MgCdAlGa3S8 (R3m)

This crystal was modelled from Mg2InGa3O8 (R-3m; itself made from MgGa2O4 by substitution) by replacing 50% of the Mg by Cd in an ordered pattern, then replacing In by Al, then replacing O by S.

We optimised the atoms and lattice with plane-wave PBEsol in VASP, keeping the symmetry. We then ran the hybrid HSE06@PBE (GPAW) on the result. For comparison we relaxed it with the machine-learned potential MACE-MPA-0.

Computing times, on virtual CPUs of a shared server
Method | k-points | One run
PBEsol (VASP) | 4×4×4 | not given
r2SCAN (VASP) | 4×4×4 | not given
HSE06@PBE (GPAW) | 2×2×2 | 2.1 min on 4 CPUs
MACE-MPA-0 | n/a | under 1 s on 1 CPU
One run is the wall time to compute the 14-atom cell from scratch, at fixed geometry with those k-points, plus any analysis of its bands, orbitals and charges, which differs between methods.

The HSE06@PBE k-mesh misses a band edge, which was reached by a step of 0.11 eV along the PBEsol bands. The formation energy's elemental references include the S8 molecule.

Property | Method and value
Band gap (eV) | PBEsol gives 1.45, HSE06@PBE gives 2.36
Formation energy (eV/atom) | PBEsol gives −0.820, MACE-MPA-0 gives −0.783
Volume per atom (Å³) | PBEsol gives 19.47, MACE-MPA-0 gives 20.00
Bulk modulus (GPa) | MACE-MPA-0 gives 79
Harmonic-mean electron mass (m_e) | PBEsol gives 0.506

In PBEsol the gap is indirect; the valence edge is mainly S p; the conduction edge is mainly Ga s and S p.

At 0 K, MACE-MPA-0 finds no imaginary vibration at the zone centre.

The crystal is trigonal (R3m). Its primitive cell in extended XYZ format, in Å:
14
Lattice="5.9289 -4.2062 0 5.9289 2.1031 -3.6427 5.9289 2.1031 3.6427" pbc="T T T"
S 7.452 1.152 -1.995
S 13.586 0 0
S 10.322 -1.17 -2.026
S 10.322 2.34 0
S 7.452 1.152 1.995
S 7.452 -2.304 0
S 10.322 -1.17 2.026
S 4.237 0 0
Cd 11.113 0 0
Mg 6.671 0 0
Ga 2.962 1.048 -1.815
Ga 2.962 -2.095 0
Ga 2.962 1.048 1.815
Al 0.014 0 0